Relaxed structures: Sr3Ru2O7

In Sr3Ru2O7, every Sr atom was replaced by Ca or Ba. Each began in the structure of Sr3Ru2O7, and the atoms and the lattice relaxed within its symmetry.

Ba3Ru2O7 (I4/mmm), held on the lattice of Sr3Ru2O7, spin-polarized, relaxed in PBE (Quantum ESPRESSO):
{"group": "I4/mmm", "cell": {"a": 3.97, "c": 20.437}, "sites": [["Ba", "2b", 0, 0, 0.5], ["Ba", "4e", 0, 0, 0.3152], ["O", "2a", 0, 0, 0], ["O", "4e", 0, 0, 0.1924], ["O", "8g", 0, 0.5, 0.0954], ["Ru", "4e", 0, 0, 0.0961]]}
